Relaxed structures: PbTiO3

The amount of In in strained PbTiO3 was varied, by putting it in place of one Ti atom in cells of 30 and 20 atoms. In each cell the atoms and the lattice normal to the strained plane relaxed.

PbTiO3 (Cmm2), under -0.5% of biaxial strain in the (110) plane, relaxed in PBEsol (VASP):
{"group": "Cmm2", "cell": {"a": 5.453, "b": 5.495, "c": 4.172}, "sites": [["O", "2b", 0, 0.5, 0.0041], ["O", "4c", 0.25, 0.25, 0.4974], ["Pb", "2a", 0, 0, 0.1137], ["Ti", "2b", 0, 0.5, 0.5777]]}

In substituting for Ti in PbTiO3 (Cmm2), under -0.5% of biaxial strain in the (110) plane, 16.7% In, relaxed in PBEsol (VASP):
30
Lattice="4.1717 0.0027 -5.5698 4.1717 -0.0027 5.5698 0 -8.1802 2.7888" pbc="T T T"
O 4.154 -5.446 -2.898
Pb 3.714 -2.726 -2.794
O 4.154 0.001 -2.785
Ti 5.944 0.001 -2.785
O 2.195 -4.089 -1.39
O 6.226 -4.089 -1.39
O 6.196 -1.385 -1.394
O 2.215 -1.433 -1.292
Pb 3.714 -5.452 0.013
Ti 1.775 -2.758 0.001
Ti 5.93 -2.74 0
O 4.154 -2.732 0.117
Pb 3.655 -0.014 0.069
O 6.409 -1.444 1.302
O 6.185 -6.799 1.393
O 2.127 -4.075 1.413
O 6.298 -4.105 1.376
O 2.013 -1.381 1.396
O 2.238 -6.736 1.487
Pb 7.826 -8.167 2.72
Ti 1.759 -5.44 2.788
Ti 5.946 -5.422 2.787
Pb 3.622 -2.694 2.794
O 3.923 -0.001 2.785
In 5.996 -0.001 2.785
O 4.166 -5.365 2.892
O 6.386 -6.748 4.081
O 2.025 -6.795 4.183
O 4.166 -2.818 5.467
Pb 3.622 -5.489 5.565

In substituting for Ti in PbTiO3 (Cmm2), under -0.5% of biaxial strain in the (110) plane, 25% In, relaxed in PBEsol (VASP):
20
Lattice="4.1717 5.4526 0.0017 -4.1717 5.4526 0.0048 -4.1739 0.0034 5.5857" pbc="T T T"
Ti 1.73 2.747 0.075
Pb -0.483 5.467 0.052
O -0.032 2.754 0.418
O -2.352 4.199 1.33
O -1.755 9.505 1.298
O 1.861 6.982 1.417
O -1.932 6.878 1.492
Pb -0.723 2.776 2.807
In 1.827 5.398 2.791
Ti -2.401 5.503 2.801
O -4.187 5.837 2.824
Pb -0.37 8.137 2.796
O -0.249 5.075 2.868
O -5.93 3.985 4.245
O -2.404 4.033 4.155
O -1.938 6.778 4.253
O -6.428 6.782 4.412
O -4.185 8.235 5.198
Pb -0.337 5.433 5.517
Ti -2.416 8.168 5.522
